Relaxed structures: Mg2Zn3Te5

A uniaxial stress strained Mg2Zn3Te5 along [110]. Positive strain is tensile. Indices refer to the conventional cell of the ordered crystal (I-4m2). On the cubic axes of the simpler crystal in which Mg and Zn aren't told apart, [110] is of the type <100>. The atoms and the rest of the lattice relaxed, so that the only stress is the imposed one.

Mg2Zn3Te5 (I-4m2), relaxed in LDA (VASP):
{"group": "I-4m2", "cell": {"a": 4.334, "c": 31.092}, "sites": [["Mg", "4e", 0, 0, 0.1014], ["Te", "2d", 0, 0.5, 0.75], ["Te", "4f", 0, 0.5, 0.1556], ["Te", "4f", 0, 0.5, 0.5473], ["Zn", "2b", 0, 0, 0.5], ["Zn", "4e", 0, 0, 0.2972]]}

Mg2Zn3Te5 (I-4m2), relaxed in r2SCAN+D4 (our DFT code):
{"group": "I-4m2", "cell": {"a": 4.39, "c": 31.388}, "sites": [["Mg", "4e", 0, 0, 0.1013], ["Te", "2d", 0, 0.5, 0.75], ["Te", "4f", 0, 0.5, 0.155], ["Te", "4f", 0, 0.5, 0.5477], ["Zn", "2b", 0, 0, 0.5], ["Zn", "4e", 0, 0, 0.2974]]}

Mg2Zn3Te5 (I-4m2), -0.75% uniaxial strain along [110], relaxed in r2SCAN (our DFT code):
{"group": "F222", "cell": {"a": 6.188, "b": 6.253, "c": 31.584}, "sites": [["Mg", "8h", 0.25, 0.25, 0.1487], ["Te", "4a", 0, 0, 0], ["Te", "8g", 0, 0, 0.2024], ["Te", "8g", 0, 0, 0.405], ["Zn", "4d", 0.25, 0.25, 0.75], ["Zn", "8h", 0.25, 0.25, 0.5475]]}

Mg2Zn3Te5 (I-4m2), -0.75% uniaxial strain along [110], relaxed in PBEsol (our DFT code):
{"group": "F222", "cell": {"a": 6.141, "b": 6.207, "c": 31.445}, "sites": [["Mg", "8g", 0, 0, 0.3986], ["Te", "4c", 0.25, 0.25, 0.25], ["Te", "8h", 0.25, 0.25, 0.0473], ["Te", "8h", 0.25, 0.25, 0.6555], ["Zn", "4a", 0, 0, 0], ["Zn", "8g", 0, 0, 0.2028]]}

Mg2Zn3Te5 (I-4m2), -0.75% uniaxial strain along [110], relaxed in r2SCAN+D4 (our DFT code):
{"group": "F222", "cell": {"a": 6.162, "b": 6.227, "c": 31.469}, "sites": [["Mg", "8h", 0.25, 0.25, 0.6487], ["Te", "4b", 0, 0, 0.5], ["Te", "8g", 0, 0, 0.095], ["Te", "8g", 0, 0, 0.2976], ["Zn", "4c", 0.25, 0.25, 0.25], ["Zn", "8h", 0.25, 0.25, 0.0475]]}

Mg2Zn3Te5 (I-4m2), -0.75% uniaxial strain along [110], relaxed in LDA (SIESTA):
{"group": "F222", "cell": {"a": 6.144, "b": 6.209, "c": 31.13}, "sites": [["Mg", "8g", 0, 0, 0.3987], ["Te", "4c", 0.25, 0.25, 0.25], ["Te", "8h", 0.25, 0.25, 0.0474], ["Te", "8h", 0.25, 0.25, 0.6551], ["Zn", "4a", 0, 0, 0], ["Zn", "8g", 0, 0, 0.2024]]}

Mg2Zn3Te5 (I-4m2), +0.75% uniaxial strain along [110], relaxed in r2SCAN (our DFT code):
{"group": "F222", "cell": {"a": 6.216, "b": 6.281, "c": 31.423}, "sites": [["Mg", "8g", 0, 0, 0.3987], ["Te", "4d", 0.25, 0.25, 0.75], ["Te", "8h", 0.25, 0.25, 0.155], ["Te", "8h", 0.25, 0.25, 0.5476], ["Zn", "4a", 0, 0, 0], ["Zn", "8g", 0, 0, 0.2025]]}

Mg2Zn3Te5 (I-4m2), +0.75% uniaxial strain along [110], relaxed in PBEsol (our DFT code):
{"group": "F222", "cell": {"a": 6.168, "b": 6.234, "c": 31.285}, "sites": [["Mg", "8g", 0, 0, 0.3986], ["Te", "4d", 0.25, 0.25, 0.75], ["Te", "8h", 0.25, 0.25, 0.1555], ["Te", "8h", 0.25, 0.25, 0.5473], ["Zn", "4a", 0, 0, 0], ["Zn", "8g", 0, 0, 0.2028]]}

Mg2Zn3Te5 (I-4m2), +0.75% uniaxial strain along [110], relaxed in r2SCAN+D4 (our DFT code):
{"group": "F222", "cell": {"a": 6.189, "b": 6.255, "c": 31.308}, "sites": [["Mg", "8g", 0, 0, 0.3987], ["Te", "4d", 0.25, 0.25, 0.75], ["Te", "8h", 0.25, 0.25, 0.155], ["Te", "8h", 0.25, 0.25, 0.5477], ["Zn", "4a", 0, 0, 0], ["Zn", "8g", 0, 0, 0.2026]]}

Mg2Zn3Te5 (I-4m2), +0.75% uniaxial strain along [110], relaxed in LDA (SIESTA):
{"group": "F222", "cell": {"a": 6.172, "b": 6.237, "c": 30.954}, "sites": [["Mg", "8g", 0, 0, 0.3987], ["Te", "4d", 0.25, 0.25, 0.75], ["Te", "8h", 0.25, 0.25, 0.1551], ["Te", "8h", 0.25, 0.25, 0.5474], ["Zn", "4a", 0, 0, 0], ["Zn", "8g", 0, 0, 0.2024]]}

Mg2Zn3Te5 (I-4m2), +1.5% uniaxial strain along [110], relaxed in r2SCAN (our DFT code):
{"group": "F222", "cell": {"a": 6.197, "b": 6.328, "c": 31.345}, "sites": [["Mg", "8g", 0, 0, 0.1013], ["Te", "4c", 0.25, 0.25, 0.25], ["Te", "8h", 0.25, 0.25, 0.0476], ["Te", "8h", 0.25, 0.25, 0.655], ["Zn", "4b", 0, 0, 0.5], ["Zn", "8g", 0, 0, 0.2975]]}

Mg2Zn3Te5 (I-4m2), +1.5% uniaxial strain along [110], relaxed in PBEsol (our DFT code):
{"group": "F222", "cell": {"a": 6.149, "b": 6.28, "c": 31.207}, "sites": [["Mg", "8g", 0, 0, 0.3986], ["Te", "4d", 0.25, 0.25, 0.75], ["Te", "8h", 0.25, 0.25, 0.1555], ["Te", "8h", 0.25, 0.25, 0.5473], ["Zn", "4a", 0, 0, 0], ["Zn", "8g", 0, 0, 0.2028]]}

Mg2Zn3Te5 (I-4m2), +1.5% uniaxial strain along [110], relaxed in LDA (VASP):
{"group": "F222", "cell": {"a": 6.09, "b": 6.221, "c": 30.936}, "sites": [["Mg", "8g", 0, 0, 0.3986], ["Te", "4d", 0.25, 0.25, 0.75], ["Te", "8h", 0.25, 0.25, 0.1556], ["Te", "8h", 0.25, 0.25, 0.5473], ["Zn", "4a", 0, 0, 0], ["Zn", "8g", 0, 0, 0.2028]]}

Mg2Zn3Te5 (I-4m2), +1.5% uniaxial strain along [110], relaxed in r2SCAN+D4 (our DFT code):
{"group": "F222", "cell": {"a": 6.171, "b": 6.301, "c": 31.229}, "sites": [["Mg", "8g", 0, 0, 0.3987], ["Te", "4d", 0.25, 0.25, 0.75], ["Te", "8h", 0.25, 0.25, 0.155], ["Te", "8h", 0.25, 0.25, 0.5477], ["Zn", "4a", 0, 0, 0], ["Zn", "8g", 0, 0, 0.2025]]}

Mg2Zn3Te5 (I-4m2), +1.5% uniaxial strain along [110], other dimensions held, relaxed in r2SCAN (our DFT code):
{"group": "F222", "cell": {"a": 6.235, "b": 6.328, "c": 31.504}, "sites": [["Mg", "8g", 0, 0, 0.3987], ["Te", "4d", 0.25, 0.25, 0.75], ["Te", "8h", 0.25, 0.25, 0.155], ["Te", "8h", 0.25, 0.25, 0.5476], ["Zn", "4a", 0, 0, 0], ["Zn", "8g", 0, 0, 0.2026]]}

Mg2Zn3Te5 (I-4m2), +1.5% uniaxial strain along [110], other dimensions held, relaxed in PBEsol (our DFT code):
{"group": "F222", "cell": {"a": 6.188, "b": 6.28, "c": 31.364}, "sites": [["Mg", "8g", 0, 0, 0.3986], ["Te", "4d", 0.25, 0.25, 0.75], ["Te", "8h", 0.25, 0.25, 0.1555], ["Te", "8h", 0.25, 0.25, 0.5473], ["Zn", "4a", 0, 0, 0], ["Zn", "8g", 0, 0, 0.2028]]}

Mg2Zn3Te5 (I-4m2), +1.5% uniaxial strain along [110], other dimensions held, relaxed in r2SCAN+D4 (our DFT code):
{"group": "F222", "cell": {"a": 6.208, "b": 6.301, "c": 31.388}, "sites": [["Mg", "8g", 0, 0, 0.3987], ["Te", "4d", 0.25, 0.25, 0.75], ["Te", "8h", 0.25, 0.25, 0.155], ["Te", "8h", 0.25, 0.25, 0.5477], ["Zn", "4a", 0, 0, 0], ["Zn", "8g", 0, 0, 0.2026]]}

Mg2Zn3Te5 (I-4m2), +1.5% uniaxial strain along [110], other dimensions held, relaxed in LDA (SIESTA):
{"group": "F222", "cell": {"a": 6.19, "b": 6.283, "c": 31.041}, "sites": [["Mg", "8g", 0, 0, 0.3987], ["Te", "4d", 0.25, 0.25, 0.75], ["Te", "8h", 0.25, 0.25, 0.1552], ["Te", "8h", 0.25, 0.25, 0.5474], ["Zn", "4a", 0, 0, 0], ["Zn", "8g", 0, 0, 0.2024]]}
